Relaxed structures: Ti3O

In Ti3O, every O atom was replaced by C, N, S or Se. Each began in the structure of Ti3O, and the atoms and the lattice relaxed within its symmetry.

Ti3O (R-3c), relaxed in PBEsol+U (VASP):
{"group": "R-3c", "cell": {"a": 5.204, "c": 14.559}, "sites": [["O", "6b", 0, 0, 0], ["Ti", "18e", 0, 0.3405, 0.75]]}

Ti3O (R-3c), relaxed in mBEEF (VASP):
{"group": "R-3c", "cell": {"a": 5.121, "c": 14.288}, "sites": [["O", "6b", 0, 0, 0], ["Ti", "18e", 0, 0.3399, 0.75]]}

Ti3C (R-3c), relaxed in PBEsol+U (VASP):
{"group": "R-3c", "cell": {"a": 5.281, "c": 14.811}, "sites": [["C", "6b", 0, 0, 0], ["Ti", "18e", 0, 0.3393, 0.75]]}

Ti3C (R-3c), relaxed in mBEEF (VASP):
{"group": "R-3c", "cell": {"a": 5.186, "c": 14.614}, "sites": [["C", "6b", 0, 0, 0], ["Ti", "18e", 0, 0.3394, 0.75]]}

Ti3N (R-3c), relaxed in PBEsol+U (VASP):
{"group": "R-3c", "cell": {"a": 5.199, "c": 14.688}, "sites": [["N", "6b", 0, 0, 0], ["Ti", "18e", 0, 0.3444, 0.25]]}

Ti3N (R-3c), relaxed in mBEEF (VASP):
{"group": "R-3c", "cell": {"a": 5.105, "c": 14.443}, "sites": [["N", "6b", 0, 0, 0], ["Ti", "18e", 0, 0.3441, 0.75]]}

Ti3S (R-3c), relaxed in PBEsol+U (VASP):
{"group": "R-3c", "cell": {"a": 5.515, "c": 16.07}, "sites": [["S", "6b", 0, 0, 0], ["Ti", "18e", 0, 0.3085, 0.75]]}

Ti3S (R-3c), relaxed in mBEEF (VASP):
{"group": "R-3c", "cell": {"a": 5.423, "c": 15.89}, "sites": [["S", "6b", 0, 0, 0], ["Ti", "18e", 0, 0.3066, 0.75]]}

Ti3Se (R-3c), unstable to distortion according to a learned potential, relaxed in PBEsol+U (VASP):
{"group": "R-3c", "cell": {"a": 5.799, "c": 15.917}, "sites": [["Se", "6b", 0, 0, 0], ["Ti", "18e", 0, 0.2873, 0.25]]}

Ti3Se (R-3c), unstable to distortion according to a learned potential, relaxed in mBEEF (VASP):
{"group": "R-3c", "cell": {"a": 5.69, "c": 15.799}, "sites": [["Se", "6b", 0, 0, 0], ["Ti", "18e", 0, 0.2859, 0.25]]}

Ti3C (R-3c), held on the lattice of Ti3O, relaxed in PBEsol+U (VASP):
{"group": "R-3c", "cell": {"a": 5.204, "c": 14.559}, "sites": [["C", "6b", 0, 0, 0], ["Ti", "18e", 0, 0.3359, 0.25]]}

Ti3C (R-3c), held on the lattice of Ti3O, relaxed in mBEEF (VASP):
{"group": "R-3c", "cell": {"a": 5.122, "c": 14.289}, "sites": [["C", "6b", 0, 0, 0], ["Ti", "18e", 0, 0.3363, 0.75]]}
